Relaxed structures: BaTiO3

In BaTiO3, a fraction x of the Ti atoms was replaced by Sn. Every composition used one cell of 10 atoms with 2 of these sites, and the atoms and the lattice relaxed.

BaTiO3 (Pm-3m), relaxed in vdW-DF2 (SIESTA):
{"group": "Pm-3m", "cell": {"a": 4.102}, "sites": [["Ba", "1a", 0, 0, 0], ["O", "3c", 0, 0.5, 0.5], ["Ti", "1b", 0.5, 0.5, 0.5]]}

BaSnO3 (Pm-3m), relaxed in vdW-DF2 (SIESTA):
{"group": "Pm-3m", "cell": {"a": 4.305}, "sites": [["Ba", "1a", 0, 0, 0], ["O", "3c", 0, 0.5, 0.5], ["Sn", "1b", 0.5, 0.5, 0.5]]}
